Mg2PdCu3 (R-3m)

Mg2PdCu3 was derived from Mg2NiCu3 (R-3m) by replacing Ni by Pd.

Method
r2SCAN: meta-GGA DFT (VASP), gave the structure
RPA@r2SCAN: random-phase approximation (VASP), at the r2SCAN geometry
PET-OMat-S: machine-learned potential, relaxed for itself

Computing times, on virtual CPUs of a shared Intel Xeon server
Method | k-points | One run
r2SCAN (VASP) | 9×9×9 | not given
r2SCAN (GPAW) | 9×9×9 | 3.7 min on 8 CPUs
TASK (VASP) | 9×9×9 | not given
RPA@r2SCAN (VASP) | n/a | not given
PET-OMat-S | n/a | under 1 s on 1 CPU
One run is the wall time to compute the 6-atom cell from scratch, at fixed geometry with those k-points, plus any analysis of its bands, orbitals and charges, which differs between methods. The RPA's time for a cell covers about twenty starts of its program, on the primitive cell and several k-meshes, which count as one run.

The RPA's numerical error is about 5 meV per atom in a crystal with a clear gap and 15 in one without, or at times three times that, so it doesn't resolve smaller differences. The density of states is a broadened average over interpolated bands, and can be 20% or more from the value at the Fermi level itself.

Structure
The crystal is trigonal (R-3m). Its primitive cell in POSCAR format:
Mg2PdCu3
1.0
2.4336 1.405 4.2998
-2.4336 1.405 4.2998
0 -2.8101 4.2998
Mg Pd Cu
2 1 3
Direct
0.3753 0.3753 0.3753
0.6247 0.6247 0.6247
0 0 0
0 0 0.5
0.5 0 0
0 0.5 0

Properties
Formation energy (eV/atom): r2SCAN gives −0.272, RPA@r2SCAN gives −0.288, PET-OMat-S gives −0.280
Volume per atom (Å³): r2SCAN gives 14.70, PET-OMat-S gives 15.07
Bulk modulus (GPa): PET-OMat-S gives 99
Density of states at E_F (states/eV per atom): r2SCAN gives 0.29

It has no band gap in r2SCAN.

Stability
At 0 K, PET-OMat-S finds no imaginary vibration in a supercell of 48 atoms.